Relaxed structures: Hf2ZrS5Te

One point defect at a time was put into Hf2ZrS5Te: Zr vacancy; Te vacancy; H interstitial. The perfect cell has 36 atoms. Its lattice was held, and the atoms relaxed.

A neutral Zr vacancy in Hf2ZrS5Te (P3m1), 36-atom cell, relaxed in PBE+D3(BJ) (VASP):
{"group": "P3m1", "cell": {"a": 7.28, "c": 17.753}, "sites": [["Hf", "1a", 0, 0, 0.3278], ["Hf", "1a", 0, 0, 0.6471], ["Hf", "3d", 0.0002, 0.5001, 0.3273], ["Hf", "3d", 0.5004, 0.0008, 0.6452], ["S", "1b", "1/3", "2/3", 0.2469], ["S", "1b", "1/3", "2/3", 0.5718], ["S", "1b", "1/3", "2/3", 0.9268], ["S", "1c", "2/3", "1/3", 0.0904], ["S", "1c", "2/3", "1/3", 0.4088], ["S", "3d", 0.158, 0.3159, 0.0826], ["S", "3d", 0.1669, 0.3338, 0.4091], ["S", "3d", 0.3327, 0.1663, 0.2474], ["S", "3d", 0.3334, 0.1667, 0.5695], ["S", "3d", 0.3424, 0.1712, 0.9201], ["Te", "1c", "2/3", "1/3", 0.8467], ["Te", "3d", 0.1674, 0.3347, 0.7568], ["Zr", "3d", 0.014, 0.507, 0.0169]]}

A neutral Te vacancy in Hf2ZrS5Te (P3m1), 36-atom cell, relaxed in PBE+D3(BJ) (VASP):
{"group": "P3m1", "cell": {"a": 7.28, "c": 17.753}, "sites": [["Hf", "1b", "1/3", "2/3", 0.331], ["Hf", "1b", "1/3", "2/3", 0.651], ["Hf", "3d", 0.3301, 0.1651, 0.6493], ["Hf", "3d", 0.3333, 0.1666, 0.3308], ["S", "1a", 0, 0, 0.0904], ["S", "1a", 0, 0, 0.412], ["S", "1c", "2/3", "1/3", 0.2502], ["S", "1c", "2/3", "1/3", 0.5766], ["S", "1c", "2/3", "1/3", 0.9252], ["S", "3d", 0.0008, 0.5004, 0.0898], ["S", "3d", 0.1661, 0.3321, 0.9247], ["S", "3d", 0.1668, 0.3336, 0.2502], ["S", "3d", 0.1673, 0.3346, 0.5732], ["S", "3d", 0.5001, 0.0002, 0.4121], ["Te", "3d", 0.5011, 0.0023, 0.7605], ["Zr", "1b", "1/3", "2/3", 0.0073], ["Zr", "3d", 0.333, 0.1665, 0.008]]}

A neutral H interstitial in Hf2ZrS5Te (P3m1), 36-atom cell, relaxed in PBE+D3(BJ) (VASP):
{"group": "P3m1", "cell": {"a": 7.28, "c": 17.753}, "sites": [["H", "1c", "2/3", "1/3", 0.6232], ["Hf", "1a", 0, 0, 0.3314], ["Hf", "1a", 0, 0, 0.6527], ["Hf", "3d", 0.5, 0, 0.3314], ["Hf", "3d", 0.5106, 0.0212, 0.6453], ["S", "1b", "1/3", "2/3", 0.2508], ["S", "1b", "1/3", "2/3", 0.5761], ["S", "1b", "1/3", "2/3", 0.9288], ["S", "1c", "2/3", "1/3", 0.0932], ["S", "1c", "2/3", "1/3", 0.4124], ["S", "3d", 0.1665, 0.3329, 0.0931], ["S", "3d", 0.1668, 0.3335, 0.4123], ["S", "3d", 0.3125, 0.1562, 0.5689], ["S", "3d", 0.3334, 0.1667, 0.2508], ["S", "3d", 0.3336, 0.1668, 0.9283], ["Te", "1c", "2/3", "1/3", 0.7678], ["Te", "3d", 0.1706, 0.3413, 0.7595], ["Zr", "1a", 0, 0, 0.0108], ["Zr", "3d", 0.0001, 0.5, 0.0112]]}
